Relaxed structures: BaBr2

In BaBr2, every Br atom was replaced by F, Cl or I. Each began in the structure of BaBr2, and the atoms and the lattice relaxed within its symmetry.

BaBr2 (Pnma), relaxed in PBE (CP2K):
{"group": "Pnma", "cell": {"a": 8.436, "b": 5.113, "c": 10.11}, "sites": [["Ba", "4c", 0.2461, 0.25, 0.8887], ["Br", "4c", 0.023, 0.25, 0.1672], ["Br", "4c", 0.1424, 0.25, 0.574]]}

BaF2 (Pnma), relaxed in PBEsol (our DFT code):
{"group": "Pnma", "cell": {"a": 6.643, "b": 4.013, "c": 7.856}, "sites": [["Ba", "4c", 0.2498, 0.75, 0.3855], ["F", "4c", 0.0278, 0.25, 0.1671], ["F", "4c", 0.1413, 0.25, 0.5702]]}

BaF2 (Pnma), relaxed in PBE (CP2K):
{"group": "Pnma", "cell": {"a": 6.86, "b": 4.143, "c": 8.063}, "sites": [["Ba", "4c", 0.2487, 0.75, 0.3879], ["F", "4c", 0.0248, 0.25, 0.1656], ["F", "4c", 0.1407, 0.25, 0.5721]]}

BaCl2 (Pnma), relaxed in PBE (CP2K):
{"group": "Pnma", "cell": {"a": 8.031, "b": 4.863, "c": 9.597}, "sites": [["Ba", "4c", 0.2475, 0.25, 0.888], ["Cl", "4c", 0.0238, 0.25, 0.1672], ["Cl", "4c", 0.1423, 0.25, 0.5733]]}

BaI2 (Pnma), relaxed in PBE (CP2K):
{"group": "Pnma", "cell": {"a": 9.049, "b": 5.481, "c": 10.961}, "sites": [["Ba", "4c", 0.2423, 0.25, 0.8938], ["I", "4c", 0.0164, 0.25, 0.1615], ["I", "4c", 0.1406, 0.25, 0.5793]]}

BaCl2 (Pnma), held on the lattice of BaBr2, relaxed in PBEsol (our DFT code):
{"group": "Pnma", "cell": {"a": 8.155, "b": 4.902, "c": 9.83}, "sites": [["Ba", "4c", 0.2419, 0.25, 0.9069], ["Cl", "4c", 0.0039, 0.75, 0.8523], ["Cl", "4c", 0.1359, 0.25, 0.5884]]}

BaCl2 (Pnma), held on the lattice of BaBr2, relaxed in r2SCAN (our DFT code):
{"group": "Pnma", "cell": {"a": 8.322, "b": 4.99, "c": 9.985}, "sites": [["Ba", "4c", 0.2421, 0.25, 0.9059], ["Cl", "4c", 0.0017, 0.75, 0.8513], ["Cl", "4c", 0.1364, 0.25, 0.5867]]}

BaCl2 (Pnma), held on the lattice of BaBr2, relaxed in PBE (CP2K):
{"group": "Pnma", "cell": {"a": 8.435, "b": 5.113, "c": 10.113}, "sites": [["Ba", "4c", 0.2412, 0.25, 0.9121], ["Cl", "4c", 0.0104, 0.75, 0.8548], ["Cl", "4c", 0.1346, 0.25, 0.5915]]}
